Relaxed structures from a DFT study of Si on Ca's site in CaF2 (Fm-3m)

They can include metastable forms and reference structures, such as a clean host or a free molecule. Learned potentials proposed many of the starting structures, and made any amorphous part.

A periodic cell (Ca19F40Si, charge +1, net moment 1 μB), relaxed in HSE06:
60
Lattice="-2.7192 5.4383 8.1575 8.1575 5.4383 2.7192 -8.1575 5.4383 -2.7192" pbc="T T T"
F -7.424 6.507 -1.677
F -4.327 6.788 -1.362
F -4.075 4.082 -1.342
Ca -2.813 8.081 -0.108
Ca -5.43 5.342 0.035
Ca -2.771 2.795 0.074
F -1.075 10.189 1.09
F -6.787 6.806 1.156
F 1.34 3.895 1.309
F -1.376 4.338 1.331
F -1.334 7.106 1.311
F -3.905 9.498 1.328
F 1.387 9.464 1.338
F -4.096 4.083 1.398
F 1.439 6.697 1.363
F -4.075 6.772 1.392
Ca 2.752 5.389 2.699
Si 8.113 5.461 2.73
Ca 0.115 8.1 2.725
Ca -5.403 8.162 2.698
Ca -0.086 2.819 2.776
Ca -2.725 5.489 2.756
Ca -2.766 11.003 2.753
F -9.322 9.336 3.921
F -1.328 9.534 3.87
F -1.385 4.127 4.044
F -1.329 6.819 4.033
F 3.96 6.775 4.039
F -4.04 9.539 4.046
F 1.422 4.077 4.074
F 1.351 6.77 4.079
F -6.708 9.48 4.077
F 1.372 9.494 4.087
F -4.099 12.249 4.1
F -1.349 12.252 4.197
F -4.067 6.813 4.268
F 6.463 7.213 4.416
Ca -2.612 8.227 5.324
Ca 0.012 5.406 5.441
Ca -5.447 10.816 5.423
Ca 0.015 10.903 5.377
Ca 2.718 8.126 5.451
Ca -2.706 13.599 5.477
F -1.371 6.79 6.734
F -1.338 9.526 6.692
F 1.393 12.197 6.694
F 1.36 6.768 6.807
F -4.059 9.322 6.765
F 1.346 9.494 6.763
F 4.074 9.522 6.802
F -4.17 12.137 6.794
F -1.368 12.171 6.837
F -3.814 6.501 7.423
Ca -0.012 8.167 8.032
Ca 2.685 10.79 8.098
Ca -2.705 10.875 8.123
Ca 0.037 13.558 8.116
F 1.33 9.487 9.452
F 4.067 9.474 9.534
F 1.549 12.227 9.471

A periodic cell (Ca19F40Si), relaxed in HSE06:
60
Lattice="-2.7192 5.4383 8.1575 8.1575 5.4383 2.7192 -8.1575 5.4383 -2.7192" pbc="T T T"
F -6.64 6.932 -1.253
Ca -2.716 2.736 0.04
Ca -5.457 5.437 -0.024
Ca -2.721 8.137 0.041
F -1.341 4.122 1.343
F 1.387 4.116 1.329
F -1.343 6.754 1.341
F 1.385 6.76 1.33
F -4.147 9.512 1.332
F -4.077 4.08 1.368
F -6.812 6.789 1.399
F -4.079 6.794 1.367
F -1.508 9.376 1.457
F 1.515 9.383 1.463
Ca 0.007 2.678 2.669
Ca -2.711 5.437 2.705
Ca 2.721 5.437 2.696
Ca -5.465 8.157 2.692
Ca 0.005 8.197 2.669
Ca -2.709 10.875 2.655
F 1.34 4.077 4.047
F 1.34 6.8 4.046
F -1.366 4.066 4.084
F -4.089 6.807 4.081
F -1.366 6.809 4.08
F 4.01 6.8 4.051
F -6.874 9.518 4.053
F -4.115 9.521 4.051
F -1.367 9.536 4.099
F 1.346 9.525 4.117
F -9.654 9.655 4.078
F -4.112 12.23 4.051
F -1.366 12.215 4.1
F 6.649 6.938 4.181
Ca 0.034 5.44 5.347
Ca -2.721 8.211 5.363
Ca 2.694 8.157 5.411
Ca -5.448 10.876 5.421
Ca -0.002 10.876 5.436
Ca -2.72 13.538 5.359
F -3.948 6.678 6.782
F -1.491 6.665 6.79
F 1.288 6.796 6.771
F -6.727 9.521 6.783
F -4.055 9.484 6.77
F -1.348 9.465 6.79
F 1.357 9.515 6.808
F 4.068 9.506 6.804
F -6.727 12.229 6.783
F 1.356 12.238 6.809
F -4.056 12.275 6.769
F -1.348 12.292 6.79
Si -2.705 5.432 7.713
Ca -2.704 10.877 8.146
Ca 2.688 10.878 8.095
Ca 0.021 8.158 8.203
Ca 0.023 13.592 8.206
F 1.439 9.514 9.505
F 4.219 9.646 9.507
F 1.434 12.237 9.507

A periodic cell (Ca19F40Si, charge -1, net moment 1 μB), relaxed in HSE06:
60
Lattice="-2.7192 5.4383 8.1575 8.1575 5.4383 2.7192 -8.1575 5.4383 -2.7192" pbc="T T T"
F -6.626 6.937 -1.238
Ca -2.733 2.734 0.045
Ca -5.47 5.438 -0.029
Ca -2.74 8.115 0.053
F -1.386 6.743 1.32
F -4.157 9.506 1.346
F -4.092 4.083 1.383
F -1.348 4.112 1.364
F 1.377 4.114 1.351
F -6.811 6.782 1.414
F -4.103 6.787 1.351
F 1.31 6.763 1.357
F 3.976 6.766 1.379
F -1.52 9.358 1.474
F 1.509 9.376 1.497
Ca 0.01 2.661 2.658
Ca -2.716 5.425 2.725
Ca 2.688 5.429 2.716
Ca -5.469 8.157 2.709
Ca -0.016 8.197 2.68
Ca -2.693 10.85 2.664
F -4.098 6.782 4.001
F -1.364 6.79 3.994
F -4.029 12.203 4.042
F -1.351 4.039 4.092
F 1.33 4.076 4.066
F 1.338 6.81 4.063
F 4.002 6.786 4.069
F -9.568 9.486 4.129
F -6.863 9.516 4.07
F -4.099 9.488 4.066
F -1.367 9.512 4.129
F 1.344 9.52 4.135
F -1.329 12.189 4.102
F 6.636 6.929 4.199
Ca -2.698 13.501 5.339
Ca 0.026 5.483 5.373
Ca -2.71 8.13 5.439
Ca 2.712 8.149 5.43
Ca -5.406 10.859 5.434
Ca -0.005 10.861 5.462
F -4.367 7.029 6.638
F -1.053 7.026 6.634
F 1.484 6.773 6.793
F -6.731 9.515 6.791
F 1.375 9.524 6.817
F 4.065 9.477 6.827
F -4.033 9.588 6.8
F -1.351 9.588 6.832
F -6.72 12.214 6.789
F 1.351 12.245 6.824
F -4.049 12.281 6.759
F -1.345 12.287 6.798
Si -2.716 5.317 7.298
Ca 2.696 10.923 8.118
Ca 0.044 8.165 8.198
Ca -2.716 10.888 8.154
Ca 0.005 13.581 8.234
F 1.439 9.521 9.527
F 4.144 9.481 9.571

A periodic cell (Ca19F40Si, charge -2), relaxed in HSE06:
60
Lattice="-2.7192 5.4383 8.1575 8.1575 5.4383 2.7192 -8.1575 5.4383 -2.7192" pbc="T T T"
F -6.62 6.969 -1.157
Ca -2.763 2.675 -0.015
Ca -5.458 5.441 -0.026
Ca -0.018 5.438 0.005
Ca -2.757 8.212 -0.014
F 3.963 4.033 1.333
F -4.1 4.078 1.326
F -1.392 4.102 1.306
F -4.099 6.804 1.332
F -1.389 6.767 1.304
F 3.969 6.849 1.332
F 1.315 4.129 1.38
F 1.318 6.75 1.377
F -4.178 9.478 1.406
F -6.801 6.79 1.458
F -1.431 9.316 1.567
F 1.538 9.348 1.564
Ca 0.051 2.738 2.735
Ca -2.731 5.44 2.664
Ca 2.756 5.44 2.72
Si 7.029 5.445 2.705
Ca 0.051 8.14 2.737
Ca -2.743 10.875 2.652
Ca -5.449 8.141 2.754
F -9.328 9.345 3.868
F -1.371 4.094 3.982
F -4.082 6.786 4.021
F -1.371 6.784 3.983
F 1.347 4.085 4.104
F 1.351 6.793 4.104
F 3.987 6.843 4.124
F -6.717 9.532 4.099
F -4.032 9.518 4.068
F -1.323 9.539 4.135
F -4.033 12.236 4.066
F -1.325 12.217 4.12
F 1.357 9.527 4.177
F 6.745 6.983 4.258
Ca -2.653 8.169 5.41
Ca -5.382 10.879 5.449
Ca -2.654 13.585 5.407
Ca -0.019 5.439 5.456
Ca 2.708 8.177 5.472
Ca -0.002 10.878 5.486
F -4.134 6.979 6.599
F -1.17 6.97 6.589
F 4.077 9.533 6.725
F 1.441 6.785 6.818
F -6.724 9.54 6.78
F -4.041 9.538 6.781
F 1.354 9.514 6.841
F -1.357 9.557 6.838
F -6.722 12.219 6.783
F -4.038 12.207 6.781
F -1.357 12.196 6.833
F 1.354 12.24 6.841
Ca -0.052 8.098 8.162
Ca 2.664 10.875 8.225
Ca -0.054 13.657 8.161
F 4.005 9.32 9.29

A periodic cell (Ca19F40Si, charge -3, net moment 1 μB), relaxed in HSE06:
60
Lattice="-2.7192 5.4383 8.1575 8.1575 5.4383 2.7192 -8.1575 5.4383 -2.7192" pbc="T T T"
F -6.637 6.92 -1.23
Ca -2.67 2.657 -0.127
Ca -5.438 5.438 -0.023
Ca -2.713 8.213 0.088
F -1.307 6.669 1.212
F -4.036 4.046 1.297
F -1.306 4.038 1.302
F -4.102 6.76 1.297
F -4.299 9.553 1.333
F 1.365 4.104 1.403
F 4.036 4.095 1.373
F -6.754 6.81 1.428
F 1.288 6.79 1.394
F 3.871 6.786 1.404
F 1.531 9.361 1.545
F -2.302 8.554 2.33
Ca -2.651 5.412 2.61
Ca 0.052 2.702 2.732
Si 7.056 5.414 2.714
Ca 2.657 5.463 2.741
Ca -0.072 8.198 2.691
Ca -2.69 10.772 2.66
Ca -5.357 8.139 2.793
F -3.968 6.65 3.934
F -9.375 9.41 3.941
F -1.348 4.063 4
F -1.299 6.713 4.019
F -3.996 12.218 4.048
F 1.296 4.08 4.126
F 1.35 6.842 4.106
F 4.052 6.798 4.082
F -6.725 9.553 4.091
F -4.034 9.573 4.083
F -1.283 12.217 4.138
F 1.407 9.546 4.157
F 6.707 6.932 4.265
F -1.246 9.571 4.255
Ca -2.726 8.117 5.391
Ca 2.778 8.163 5.44
Ca -2.655 13.593 5.409
Ca -0.003 5.449 5.472
Ca -5.338 10.866 5.47
Ca 0.068 10.888 5.503
F -4.973 7.749 5.814
F -1.162 6.997 6.618
F 4.15 9.483 6.714
F 1.475 6.789 6.819
F 1.453 9.524 6.84
F -6.729 9.596 6.801
F -3.888 9.622 6.834
F -3.991 12.242 6.757
F -1.301 12.237 6.835
F 1.363 12.247 6.8
F -6.693 12.252 6.788
F -1.236 9.576 6.886
Ca -2.629 10.88 8.15
Ca 0.039 8.135 8.175
Ca 2.736 10.982 8.218
Ca 0.014 13.663 8.173
F 3.98 9.363 9.317

A periodic cell (Ca19F40Si, charge -4), relaxed in HSE06:
60
Lattice="-2.7192 5.4383 8.1575 8.1575 5.4383 2.7192 -8.1575 5.4383 -2.7192" pbc="T T T"
F -6.55 6.955 -1.177
Ca -2.651 2.58 -0.127
Ca -5.39 5.439 -0.013
Ca -2.717 8.316 0.103
F -1.323 6.71 1.167
F -4.014 4.04 1.282
F -1.297 4.077 1.3
F -4.094 6.763 1.311
F 1.35 4.106 1.41
F 3.969 4.092 1.371
F 1.254 6.778 1.414
F 3.819 6.818 1.391
F -4.368 9.531 1.368
F -6.732 6.825 1.455
F 1.634 9.308 1.602
F -2.332 8.552 2.351
Ca -2.641 5.419 2.593
Ca -2.695 10.77 2.585
Ca 0.071 2.7 2.736
Si 7.042 5.438 2.719
Ca 2.659 5.475 2.746
Ca -0.088 8.238 2.652
Ca -5.332 8.112 2.835
F -9.299 9.379 3.88
F -1.343 4.06 3.979
F -3.944 6.636 3.954
F -1.282 6.702 3.976
F -3.97 12.224 4.025
F 1.277 4.096 4.117
F 3.997 6.812 4.097
F 1.34 6.871 4.105
F -6.687 9.55 4.079
F -4.004 9.572 4.095
F 1.44 9.58 4.178
F -1.243 12.213 4.173
F 6.662 7.013 4.341
F -1.217 9.542 4.274
Ca 0.021 5.46 5.442
Ca -2.723 8.085 5.402
Ca 2.782 8.176 5.448
Ca -2.635 13.587 5.396
Ca -5.296 10.859 5.468
Ca 0.084 10.881 5.514
F -5.002 7.754 5.792
F -1.068 7.053 6.551
F 4.185 9.474 6.67
F -3.913 12.166 6.705
F 1.515 6.774 6.826
F -6.68 9.617 6.792
F -3.846 9.566 6.838
F 1.385 12.226 6.815
F -6.625 12.272 6.79
F 1.482 9.514 6.866
F -1.201 9.592 6.911
F -1.263 12.241 6.866
Ca 0.061 8.127 8.176
Ca -2.628 10.879 8.151
Ca 0.04 13.682 8.159
Ca 2.75 10.975 8.327
F 3.921 9.243 9.234

A periodic cell (Ca19F40Si, charge +2), relaxed in DD-RSH-CAM:
60
Lattice="-2.7192 5.4383 8.1575 8.1575 5.4383 2.7192 -8.1575 5.4383 -2.7192" pbc="T T T"
F -4.272 4.094 -1.353
F -6.543 7.206 -1.096
Ca -2.832 2.868 -0.072
Ca -0.032 5.508 0.021
Ca -5.484 5.566 0.037
Si -0.035 10.329 0.028
Ca -2.792 8.053 0.053
F -0.882 9.127 0.914
F 1.154 10.13 1.172
F -1.391 3.871 1.441
F -4.14 4.143 1.424
F 1.392 4.344 1.357
F -4.129 6.818 1.379
F 3.964 6.797 1.386
F 1.283 7.018 1.361
F -3.939 9.525 1.39
F -1.427 6.662 1.512
F -6.875 6.796 1.469
Ca -5.468 8.128 2.737
Ca 0.105 2.815 2.787
Ca -2.765 5.367 2.804
Ca 2.802 5.469 2.757
Ca -0.056 8.033 2.848
Ca -2.859 10.903 2.785
F 7.292 6.01 3.611
F -1.465 9.523 3.924
F -1.428 12.275 3.866
F -4.06 6.797 4.01
F 1.305 9.484 3.982
F 1.446 4.118 4.106
F 1.424 6.783 4.105
F 4.223 6.867 4.098
F -7 9.524 4.09
F -4.226 9.555 4.09
F -4.199 12.22 4.091
F -1.312 4.084 4.28
F -1.349 6.837 4.332
Ca 0.086 5.467 5.41
Ca -2.881 8.257 5.411
Ca -0.01 10.806 5.394
Ca -5.579 10.909 5.442
Ca -2.721 13.468 5.352
Ca 2.691 8.223 5.46
F -4.39 7.207 6.574
F -1.349 12.099 6.687
F 1.159 6.867 6.818
F -1.383 9.309 6.76
F 1.364 9.583 6.776
F -4.17 9.783 6.839
F -6.74 12.234 6.813
F 1.353 12.256 6.821
F -4.061 12.459 6.839
F 4.078 9.485 6.939
F -1.91 5.992 7.312
F -1.924 14.546 7.314
Ca 0.012 13.491 8.145
Ca 2.709 11.003 8.164
Ca 0.058 8.303 8.27
F 1.491 9.533 9.551
F 4.211 10.133 9.765

A periodic cell (Ca19F40Si, charge +1, net moment 1 μB), relaxed in DD-RSH-CAM:
60
Lattice="-2.7192 5.4383 8.1575 8.1575 5.4383 2.7192 -8.1575 5.4383 -2.7192" pbc="T T T"
F -7.451 6.492 -1.693
F -4.332 6.791 -1.357
F -4.066 4.088 -1.34
Ca -2.823 8.077 -0.116
Ca -5.43 5.334 0.043
Ca -2.776 2.801 0.074
F -1.067 10.21 1.079
F -6.796 6.804 1.158
F 1.33 3.891 1.311
F -1.378 4.334 1.327
F -1.331 7.111 1.305
F -3.915 9.497 1.325
F -4.096 4.081 1.397
F 1.44 6.688 1.366
F -4.081 6.77 1.393
F 1.402 9.447 1.367
Ca 2.758 5.39 2.705
Ca 0.128 8.094 2.733
Ca -5.405 8.164 2.707
Ca -0.095 2.827 2.789
Ca -2.727 5.484 2.756
Si 8.081 5.488 2.755
Ca -2.774 11.008 2.76
F -9.28 9.296 3.881
F -1.322 9.54 3.867
F -1.389 4.142 4.041
F -1.325 6.82 4.024
F 3.97 6.774 4.04
F -4.032 9.539 4.044
F 1.421 4.074 4.075
F 1.359 6.762 4.084
F -6.696 9.48 4.082
F 1.377 9.491 4.101
F -4.098 12.251 4.104
F -1.352 12.252 4.194
F -4.062 6.812 4.263
F 6.462 7.213 4.418
Ca -2.599 8.234 5.316
Ca 0.015 5.411 5.448
Ca 2.723 8.122 5.449
Ca -5.443 10.813 5.414
Ca 0.013 10.903 5.379
Ca -2.705 13.603 5.472
F -1.359 6.816 6.721
F -1.334 9.537 6.688
F 1.39 12.197 6.694
F 1.37 6.773 6.81
F -4.055 9.322 6.763
F 1.352 9.494 6.762
F 4.068 9.524 6.798
F -4.174 12.129 6.794
F -1.373 12.168 6.84
F -3.805 6.491 7.446
Ca -0.013 8.172 8.022
Ca 2.676 10.789 8.095
Ca -2.703 10.871 8.122
Ca 0.037 13.56 8.115
F 1.313 9.487 9.446
F 4.037 9.462 9.521
F 1.547 12.23 9.474

A periodic cell (Ca19F40Si), relaxed in DD-RSH-CAM:
60
Lattice="-2.7192 5.4383 8.1575 8.1575 5.4383 2.7192 -8.1575 5.4383 -2.7192" pbc="T T T"
F -6.579 6.987 -1.188
Ca -5.461 5.437 -0.009
Ca -2.728 2.754 0.055
Ca -2.733 8.117 0.057
F -1.333 4.132 1.333
F 1.392 4.128 1.32
F -1.335 6.743 1.331
F 1.39 6.748 1.321
F -4.169 9.514 1.326
F -4.078 4.084 1.368
F -6.82 6.788 1.422
F -4.08 6.789 1.367
F -1.571 9.322 1.519
F 1.576 9.329 1.528
Ca 0.005 2.677 2.675
Ca -2.702 5.437 2.698
Ca 2.717 5.438 2.692
Ca -5.47 8.156 2.685
Ca 0.005 8.198 2.674
Ca -2.719 10.875 2.66
F 1.333 4.077 4.043
F 1.333 6.799 4.043
F 3.989 6.797 4.045
F -4.127 9.523 4.05
F -9.702 9.706 4.041
F -4.125 12.228 4.049
F -1.366 4.065 4.078
F -4.09 6.808 4.069
F -1.366 6.809 4.072
F -6.892 9.513 4.05
F -1.369 9.544 4.117
F 1.339 9.525 4.14
F -1.368 12.205 4.119
F 6.585 6.993 4.244
Ca 0.039 5.44 5.332
Ca -2.721 8.22 5.344
Ca -2.72 13.53 5.341
Ca 2.69 8.157 5.404
Ca -5.452 10.876 5.42
Ca -0.004 10.875 5.439
F -3.898 6.629 6.745
F -1.542 6.615 6.75
F 1.269 6.802 6.769
F -6.707 9.526 6.781
F -4.049 9.474 6.764
F -1.342 9.451 6.793
F 1.359 9.515 6.817
F 4.068 9.504 6.793
F -6.708 12.223 6.78
F 1.358 12.237 6.818
F -4.049 12.287 6.764
F -1.342 12.306 6.794
Si -2.704 5.435 7.613
Ca -2.7 10.876 8.144
Ca 2.693 10.878 8.08
Ca 0.038 8.171 8.223
Ca 0.04 13.579 8.226
F 1.464 9.512 9.506
F 4.27 9.701 9.469
F 1.46 12.238 9.507

A periodic cell (Ca19F40Si, charge -1, net moment 1 μB), relaxed in DD-RSH-CAM:
60
Lattice="-2.7192 5.4383 8.1575 8.1575 5.4383 2.7192 -8.1575 5.4383 -2.7192" pbc="T T T"
F -6.59 6.966 -1.205
Ca -2.732 2.74 0.041
Ca -5.466 5.439 -0.016
Ca -2.753 8.095 0.059
F -1.396 6.733 1.307
F -4.107 6.777 1.341
F -4.172 9.5 1.338
F -4.09 4.081 1.387
F -1.339 4.114 1.368
F 1.389 4.119 1.35
F 3.946 6.749 1.376
F -6.814 6.785 1.427
F 1.294 6.767 1.356
F -1.549 9.329 1.497
F 1.532 9.356 1.53
Ca 0.012 2.667 2.662
Ca -2.71 5.418 2.724
Ca 2.684 5.428 2.712
Ca -5.474 8.152 2.709
Ca -0.02 8.19 2.693
Ca -2.704 10.84 2.669
F -4.098 6.766 3.974
F -1.363 6.777 3.975
F -4.016 12.185 4.033
F -1.346 4.028 4.113
F 1.326 4.081 4.066
F 1.338 6.817 4.057
F 3.993 6.781 4.059
F -6.902 9.515 4.066
F -4.114 9.477 4.063
F -1.374 9.501 4.14
F 1.348 9.523 4.148
F -1.321 12.173 4.107
F 6.602 6.954 4.234
F -9.641 9.5 4.166
Ca -2.693 13.469 5.32
Ca 0.041 5.506 5.364
Ca 2.715 8.146 5.43
Ca -5.406 10.848 5.437
Ca -2.712 8.119 5.455
Ca -0.008 10.854 5.46
F -4.449 7.101 6.559
F -0.972 7.097 6.559
F -4.052 12.298 6.749
F 1.519 6.764 6.789
F -6.726 9.513 6.792
F 1.38 9.53 6.819
F 4.067 9.462 6.841
F -4.023 9.611 6.802
F -1.347 9.616 6.843
F -6.713 12.205 6.782
F 1.347 12.249 6.826
F -1.339 12.309 6.798
Si -2.718 5.257 7.278
Ca 2.688 10.943 8.102
Ca 0.051 8.175 8.19
Ca -2.715 10.892 8.157
Ca 0.011 13.571 8.246
F 1.476 9.513 9.522
F 4.216 9.494 9.603

A periodic cell (Ca19F40Si, charge -2), relaxed in DD-RSH-CAM:
60
Lattice="-2.7192 5.4383 8.1575 8.1575 5.4383 2.7192 -8.1575 5.4383 -2.7192" pbc="T T T"
F -6.578 7.007 -1.12
Ca -2.771 2.689 -0.015
Ca -5.457 5.442 -0.015
Ca -0.019 5.438 0.004
Ca -2.762 8.202 -0.013
F 3.958 4.037 1.332
F -4.101 4.082 1.322
F -1.401 4.106 1.3
F -4.1 6.802 1.329
F -1.397 6.762 1.298
F 3.965 6.847 1.331
F 1.306 4.136 1.382
F 1.31 6.743 1.379
F -4.188 9.479 1.404
F -6.807 6.79 1.47
F -1.459 9.309 1.582
F 1.58 9.311 1.601
Ca 0.042 2.735 2.735
Ca -2.731 5.441 2.669
Ca 2.748 5.44 2.716
Si 7.045 5.451 2.706
Ca 0.042 8.143 2.737
Ca -2.754 10.874 2.663
Ca -5.451 8.142 2.751
F -9.284 9.309 3.83
F -1.373 4.095 3.972
F -4.087 6.786 4.015
F -1.373 6.783 3.975
F 1.342 4.086 4.099
F 1.345 6.792 4.099
F 3.978 6.843 4.122
F -6.7 9.53 4.098
F -4.028 9.52 4.068
F -1.332 9.538 4.145
F -4.028 12.234 4.065
F -1.333 12.217 4.127
F 1.351 9.528 4.19
F 6.721 6.987 4.265
Ca -0.006 5.438 5.449
Ca -2.659 8.166 5.413
Ca -5.382 10.879 5.447
Ca -2.66 13.587 5.408
Ca 2.706 8.175 5.469
Ca -0.01 10.878 5.486
F -4.156 6.982 6.596
F -1.124 7.005 6.552
F 4.072 9.533 6.715
F 1.457 6.786 6.817
F -6.712 9.541 6.782
F -4.039 9.54 6.778
F 1.354 9.519 6.845
F -1.359 9.562 6.844
F -6.709 12.218 6.785
F -4.034 12.203 6.777
F -1.358 12.191 6.838
F 1.354 12.236 6.846
Ca -0.042 8.108 8.163
Ca 2.663 10.874 8.211
Ca -0.044 13.648 8.161
F 3.979 9.313 9.278

A periodic cell (Ca19F40Si, charge -3, net moment 1 μB), relaxed in DD-RSH-CAM:
60
Lattice="-2.7192 5.4383 8.1575 8.1575 5.4383 2.7192 -8.1575 5.4383 -2.7192" pbc="T T T"
F -6.599 6.953 -1.191
Ca -2.681 2.668 -0.124
Ca -5.434 5.435 -0.015
Ca -2.73 8.199 0.088
F -1.322 6.664 1.207
F -4.04 4.049 1.295
F -1.317 4.045 1.3
F -4.104 6.757 1.295
F -4.312 9.549 1.337
F 1.352 4.109 1.408
F 4.022 4.094 1.373
F -6.761 6.812 1.439
F 1.276 6.769 1.401
F 3.866 6.789 1.406
F 1.578 9.315 1.591
F -2.272 8.588 2.303
Ca -2.655 5.411 2.614
Ca 0.04 2.704 2.731
Si 7.048 5.43 2.696
Ca 2.66 5.459 2.737
Ca -0.07 8.18 2.699
Ca -2.709 10.776 2.669
Ca -5.366 8.138 2.787
F -3.974 6.659 3.921
F -9.334 9.378 3.906
F -1.359 4.059 3.99
F -1.304 6.709 4.005
F -3.996 12.216 4.049
F 1.284 4.089 4.117
F 1.349 6.838 4.109
F 4.03 6.796 4.086
F -6.713 9.552 4.089
F -4.035 9.564 4.083
F 1.412 9.554 4.18
F -1.285 12.219 4.152
F 6.684 6.94 4.284
F -1.242 9.568 4.262
Ca -2.725 8.127 5.382
Ca 2.777 8.164 5.443
Ca -2.66 13.595 5.411
Ca -0.002 5.449 5.461
Ca -5.336 10.867 5.467
Ca 0.061 10.891 5.507
F -4.943 7.716 5.842
F -1.114 7.041 6.572
F 4.149 9.48 6.701
F -3.984 12.232 6.746
F 1.487 6.789 6.817
F 1.45 9.527 6.844
F -6.717 9.598 6.794
F -3.888 9.625 6.828
F -1.302 12.233 6.846
F 1.366 12.244 6.803
F -6.685 12.251 6.782
F -1.229 9.599 6.904
Ca 0.039 8.145 8.175
Ca -2.641 10.88 8.153
Ca 2.722 10.979 8.207
Ca 0.019 13.653 8.172
F 3.958 9.353 9.304

A periodic cell (Ca19F40Si, charge -4), relaxed in DD-RSH-CAM:
60
Lattice="-2.7192 5.4383 8.1575 8.1575 5.4383 2.7192 -8.1575 5.4383 -2.7192" pbc="T T T"
F -6.5 6.997 -1.128
Ca -2.67 2.601 -0.125
Ca -5.39 5.433 -0.003
Ca -2.739 8.307 0.098
F -1.342 6.709 1.152
F -4.021 4.048 1.278
F -1.308 4.092 1.287
F -4.097 6.763 1.308
F 1.332 4.109 1.413
F 3.949 4.093 1.371
F 1.231 6.751 1.427
F 3.809 6.815 1.392
F -4.373 9.534 1.371
F -6.742 6.829 1.469
F 1.685 9.249 1.66
F -2.306 8.584 2.329
Ca -2.642 5.418 2.59
Ca -2.72 10.782 2.586
Ca 0.057 2.703 2.735
Si 7.064 5.429 2.743
Ca 2.649 5.468 2.741
Ca -0.085 8.213 2.667
Ca -5.342 8.111 2.827
F -9.25 9.34 3.838
F -3.943 6.647 3.938
F -1.35 4.06 3.966
F -1.289 6.691 3.959
F -3.97 12.219 4.018
F 1.267 4.109 4.107
F 3.968 6.813 4.094
F 1.337 6.869 4.115
F -6.672 9.548 4.082
F -4.006 9.564 4.089
F 1.446 9.597 4.211
F -1.244 12.216 4.194
F -1.209 9.536 4.284
F 6.623 7.038 4.365
Ca 0.025 5.46 5.434
Ca -2.724 8.098 5.387
Ca -2.641 13.59 5.397
Ca 2.777 8.177 5.451
Ca -5.289 10.858 5.466
Ca 0.075 10.888 5.524
F -4.98 7.726 5.815
F -1.018 7.105 6.495
F 4.191 9.47 6.647
F -3.886 12.141 6.681
F 1.529 6.771 6.83
F -6.671 9.623 6.784
F -3.839 9.567 6.827
F 1.388 12.223 6.819
F -6.613 12.27 6.785
F 1.48 9.515 6.872
F -1.19 9.621 6.936
F -1.258 12.236 6.885
Ca 0.059 8.138 8.171
Ca -2.638 10.878 8.151
Ca 0.048 13.67 8.158
Ca 2.729 10.97 8.318
F 3.882 9.219 9.206

A periodic cell (Ca19F40Si, charge -3, atomic moments summing to 0.4 μB), relaxed in r2SCAN:
60
Lattice="-2.7192 5.4383 8.1575 8.1575 5.4383 2.7192 -8.1575 5.4383 -2.7192" pbc="T T T"
F -6.642 6.917 -1.233
Ca -2.672 2.66 -0.134
Ca -5.441 5.436 -0.021
Ca -2.714 8.215 0.095
F -1.297 6.68 1.216
F -4.031 4.042 1.299
F -1.302 4.048 1.305
F -4.099 6.753 1.301
F -4.293 9.553 1.33
F 1.37 4.1 1.396
F 4.038 4.097 1.369
F -6.751 6.812 1.426
F 1.295 6.789 1.388
F 3.875 6.784 1.407
F 1.534 9.352 1.548
F -2.324 8.535 2.349
Ca -2.648 5.417 2.612
Ca 0.056 2.705 2.733
Si 7.063 5.417 2.711
Ca 2.655 5.462 2.744
Ca -0.077 8.198 2.696
Ca -2.685 10.77 2.661
Ca -5.349 8.141 2.797
F -3.967 6.648 3.941
F -9.377 9.41 3.944
F -1.345 4.061 4.005
F -1.3 6.708 4.023
F 1.304 4.079 4.124
F 1.348 6.844 4.101
F 4.053 6.795 4.086
F -6.726 9.549 4.089
F -4.033 9.583 4.087
F -3.996 12.224 4.05
F -1.286 12.213 4.13
F 1.409 9.548 4.158
F -1.246 9.569 4.249
F 6.698 6.947 4.262
Ca -2.728 8.117 5.389
Ca 2.771 8.16 5.438
Ca -2.652 13.591 5.412
Ca 0.006 5.448 5.472
Ca -5.344 10.863 5.47
Ca 0.066 10.886 5.496
F -4.997 7.772 5.79
F -1.156 6.999 6.614
F 4.147 9.487 6.716
F 1.479 6.788 6.822
F 1.451 9.526 6.843
F -6.734 9.601 6.804
F -3.894 9.617 6.839
F -3.995 12.236 6.762
F -1.3 12.237 6.829
F 1.362 12.241 6.797
F -6.695 12.257 6.795
F -1.242 9.575 6.878
Ca -2.627 10.88 8.148
Ca 0.038 8.133 8.172
Ca 2.741 10.986 8.22
Ca 0.023 13.662 8.172
F 3.974 9.353 9.317

A periodic cell (Ca19F40Si, charge +1, atomic moments summing to 0.7 μB), relaxed in r2SCAN:
60
Lattice="-2.7192 5.4383 8.1575 8.1575 5.4383 2.7192 -8.1575 5.4383 -2.7192" pbc="T T T"
F -6.76 6.771 -1.373
F -4.05 6.807 -1.325
Ca -2.782 2.798 -0.085
Ca -5.45 5.402 0.016
Ca 0.017 5.429 0.014
Ca -2.732 8.092 0.111
F -1.33 3.904 1.347
F -4.086 4.06 1.415
F 1.434 4.078 1.378
F -1.371 6.701 1.429
F 1.32 6.727 1.36
F -6.814 6.762 1.363
F -4.087 6.758 1.361
F 3.961 6.797 1.371
F -4.095 9.483 1.368
F -1.335 9.461 1.375
F 1.493 9.339 1.54
Ca 0.102 2.709 2.702
Ca 2.762 5.448 2.732
Ca -5.455 8.118 2.722
Ca -2.751 10.781 2.717
Ca -2.708 5.385 2.751
Ca 0.027 8.103 2.758
F 7.078 6.5 3.458
F -1.36 12.212 3.862
F -1.306 4.034 4.048
F -4.053 6.764 3.973
F 1.381 4.05 4.067
F 1.436 6.747 4.113
F 4.244 6.8 4.086
F -9.542 9.479 4.071
F -6.809 9.507 4.074
F -4.126 9.519 4.058
F -1.381 9.507 4.074
F -4.101 12.201 4.078
F -1.335 6.777 4.247
F 1.356 9.47 4.157
Ca 0.037 5.354 5.411
Ca -2.799 8.214 5.387
Ca 0.001 10.815 5.426
Ca -5.473 10.912 5.433
Ca -2.628 13.52 5.36
Ca 2.722 8.142 5.474
F -4.414 7.172 6.476
F -1.366 12.142 6.722
F 1.181 6.798 6.814
F -1.345 9.341 6.816
F 1.373 9.522 6.833
F -6.787 9.553 6.769
F -4.066 9.725 6.785
F 1.323 12.238 6.775
F -4.052 12.488 6.813
F 4.091 9.486 6.954
F -1.993 6.507 7.054
Si -2.749 5.452 8.109
Ca 2.676 10.978 8.114
Ca -0.044 13.58 8.169
Ca 0.076 8.2 8.252
F 1.538 9.513 9.543
F 4.33 10.156 9.786
